Crystal record: Ag2Ga2Se3Te (R3m)

This crystal was derived from In2Ga2Se3Te (R3m; itself made from InSe by substitution) by replacing In by Tl, then replacing Tl by Ag.

Our DFT code relaxed the cell in r2SCAN+D3(BJ), with our DFT code's soft PAW datasets, plane waves to 500 eV, Gaussian smearing of 0.1 eV. A copy was also relaxed with rVV10 (VASP).

Computing times, on virtual CPUs of a shared AMD EPYC server
Method | k-points | One run
r2SCAN+D3(BJ) (our DFT code) | 10×10×10 | 2.4 min on 2 CPUs
r2SCAN+D3(BJ) (VASP) | 10×10×10 | not given
rVV10 (VASP) | 10×10×10 | not given
HSE06+D3(BJ) (our DFT code) | 6×6×6 | 53 s on 8 CPUs
HISS (our DFT code) | 6×6×6 | 56 s on 8 CPUs
One run is the wall time to compute the 8-atom cell from scratch, at fixed geometry with those k-points, plus any analysis of its bands, orbitals and charges, which differs between methods.

A machine-learned potential finds that this structure, once disturbed, distorts and gains at least 131 meV per atom. The density of states is a broadened average over interpolated bands, and can be 20% or more from the value at the Fermi level itself.

The crystal is trigonal (R3m). Its primitive cell in POSCAR format:
Ag2Ga2Se3Te
1.0
-4.0252 0 0
2.0126 -3.4859 0
2.0126 1.162 15.1399
Ga Se Ag Te
2 3 2 1
Direct
0.8857 0.9429 0.8286
0.9935 0.9967 0.9902
0.1745 0.5872 0.7617
0.3769 0.1885 0.5654
0.1807 0.0904 0.2711
0.884 0.442 0.3259
0.0072 0.5036 0.5108
0.3822 0.6911 0.0733

Property | r2SCAN+D3(BJ) | rVV10
Formation energy (eV/atom) | −0.086 | −0.051
Volume per atom (Å³) | 26.55 | 27.93
Density of states at E_F (states/eV per atom) | 0.43 | 0.52

It has no band gap in r2SCAN+D3(BJ).